Relaxed structures: NbWSe2Te2

In NbWSe2Te2, every Nb atom was replaced by V, Zr or Ta. Each began in the structure of NbWSe2Te2, and the atoms and the lattice relaxed within its symmetry.

NbWSe2Te2 (P3m1), relaxed in PBE+D3(BJ) (VASP):
{"group": "P3m1", "cell": {"a": 3.426, "c": 26.616}, "sites": [["Nb", "1a", 0, 0, 0.875], ["Nb", "1c", "2/3", "1/3", 0.6276], ["Se", "1a", 0, 0, 0.0664], ["Se", "1a", 0, 0, 0.1893], ["Se", "1c", "2/3", "1/3", 0.3018], ["Se", "1c", "2/3", "1/3", 0.8131], ["Te", "1a", 0, 0, 0.5543], ["Te", "1a", 0, 0, 0.7008], ["Te", "1c", "2/3", "1/3", 0.4329], ["Te", "1c", "2/3", "1/3", 0.9485], ["W", "1a", 0, 0, 0.3625], ["W", "1c", "2/3", "1/3", 0.1279]]}

VWSe2Te2 (P3m1), spin-polarized, relaxed in PBE+D3(BJ) (VASP):
{"group": "P3m1", "cell": {"a": 3.388, "c": 26.222}, "sites": [["Se", "1a", 0, 0, 0.0632], ["Se", "1a", 0, 0, 0.1888], ["Se", "1c", "2/3", "1/3", 0.303], ["Se", "1c", "2/3", "1/3", 0.8148], ["Te", "1a", 0, 0, 0.5603], ["Te", "1a", 0, 0, 0.6979], ["Te", "1c", "2/3", "1/3", 0.4372], ["Te", "1c", "2/3", "1/3", 0.9424], ["V", "1a", 0, 0, 0.872], ["V", "1c", "2/3", "1/3", 0.6291], ["W", "1a", 0, 0, 0.3652], ["W", "1c", "2/3", "1/3", 0.126]]}

ZrWSe2Te2 (P3m1), relaxed in PBE+D3(BJ) (VASP):
{"group": "P3m1", "cell": {"a": 3.454, "c": 27.309}, "sites": [["Se", "1a", 0, 0, 0.0717], ["Se", "1a", 0, 0, 0.1907], ["Se", "1c", "2/3", "1/3", 0.3005], ["Se", "1c", "2/3", "1/3", 0.8137], ["Te", "1a", 0, 0, 0.5473], ["Te", "1a", 0, 0, 0.7019], ["Te", "1c", "2/3", "1/3", 0.4275], ["Te", "1c", "2/3", "1/3", 0.9553], ["W", "1a", 0, 0, 0.3593], ["W", "1c", "2/3", "1/3", 0.1312], ["Zr", "1a", 0, 0, 0.8764], ["Zr", "1c", "2/3", "1/3", 0.6244]]}

TaWSe2Te2 (P3m1), relaxed in PBE+D3(BJ) (VASP):
{"group": "P3m1", "cell": {"a": 3.433, "c": 26.584}, "sites": [["Se", "1a", 0, 0, 0.0664], ["Se", "1a", 0, 0, 0.1892], ["Se", "1c", "2/3", "1/3", 0.3019], ["Se", "1c", "2/3", "1/3", 0.8135], ["Ta", "1a", 0, 0, 0.8754], ["Ta", "1c", "2/3", "1/3", 0.6271], ["Te", "1a", 0, 0, 0.5539], ["Te", "1a", 0, 0, 0.7002], ["Te", "1c", "2/3", "1/3", 0.433], ["Te", "1c", "2/3", "1/3", 0.9488], ["W", "1a", 0, 0, 0.3626], ["W", "1c", "2/3", "1/3", 0.1279]]}

VWSe2Te2 (P3m1), held on the lattice of NbWSe2Te2, spin-polarized, relaxed in PBE+D3(BJ) (VASP):
{"group": "P3m1", "cell": {"a": 3.426, "c": 26.615}, "sites": [["Se", "1a", 0, 0, 0.0647], ["Se", "1a", 0, 0, 0.1877], ["Se", "1c", "2/3", "1/3", 0.3048], ["Se", "1c", "2/3", "1/3", 0.8154], ["Te", "1a", 0, 0, 0.5617], ["Te", "1a", 0, 0, 0.6964], ["Te", "1c", "2/3", "1/3", 0.4361], ["Te", "1c", "2/3", "1/3", 0.9407], ["V", "1a", 0, 0, 0.8715], ["V", "1c", "2/3", "1/3", 0.6291], ["W", "1a", 0, 0, 0.3656], ["W", "1c", "2/3", "1/3", 0.1262]]}
